Computed properties of La3CuHfSe7 (P63)

This crystal was built from La3CuSnSe7 (P63) by replacing Sn by Hf.

Method
We optimised the atoms and lattice with plane-wave r2SCAN in VASP, keeping the symmetry. We then ran the hybrid HSE06 (VASP) on the result. For comparison we relaxed it with PBEsol (VASP) and the machine-learned potential PET-OMat-S.

Computing times, on virtual CPUs of a shared Intel Xeon server
Method | k-points | One run
r2SCAN (VASP) | 2×2×4 | 6.7 min on 16 CPUs
PBEsol (VASP) | 2×2×4 | 6.1 min on 6 CPUs
LAK (VASP) | 2×2×4 | 25 min on 8 CPUs
r2SCANh (VASP) | 1×1×2 | 6.5 min on 6 CPUs
HSE06 (VASP) | 1×1×2 | 5.8 min on 6 CPUs
PET-OMat-S | n/a | under 1 s on 1 CPU
One run is the wall time to compute the 24-atom cell from scratch, at fixed geometry with those k-points, plus any analysis of its bands, orbitals and charges, which differs between methods.

Properties
Property | Method and value
Band gap (eV) | r2SCAN gives 2.05, HSE06 gives 2.67, PBEsol gives 1.52
Formation energy (eV/atom) | r2SCAN gives −1.867, PBEsol gives −1.592, PET-OMat-S gives −1.605
Volume per atom (Å³) | r2SCAN gives 26.92, PBEsol gives 25.38, PET-OMat-S gives 26.76
Bulk modulus (GPa) | PET-OMat-S gives 47
Harmonic-mean electron mass (m_e) | r2SCAN gives 0.778, PBEsol gives 1.056
Harmonic-mean hole mass (m_e) | r2SCAN gives 1.11

In r2SCAN the gap is indirect; the valence edge is mainly Se p and Cu d.

Stability
At 0 K, PET-OMat-S finds no imaginary vibration in a supercell of 48 atoms.

Structure
data_La3CuHfSe7
_symmetry_space_group_name_H-M 'P63'
_symmetry_Int_Tables_number 173
_cell_length_a 10.573
_cell_length_b 10.573
_cell_length_c 6.674
_cell_angle_alpha 90
_cell_angle_beta 90
_cell_angle_gamma 120
loop_
_atom_site_label
_atom_site_fract_x
_atom_site_fract_y
_atom_site_fract_z
Cu1 0 0 0.0686
Se1 0.6667 0.3333 0.2885
Se2 0.0885 0.5235 0.2499
Se3 0.256 0.1074 0.0456
Hf1 0.3333 0.6667 0.4109
La1 0.3604 0.148 0.4828

Hf has 4 Se at 2.50 to 2.52 Å.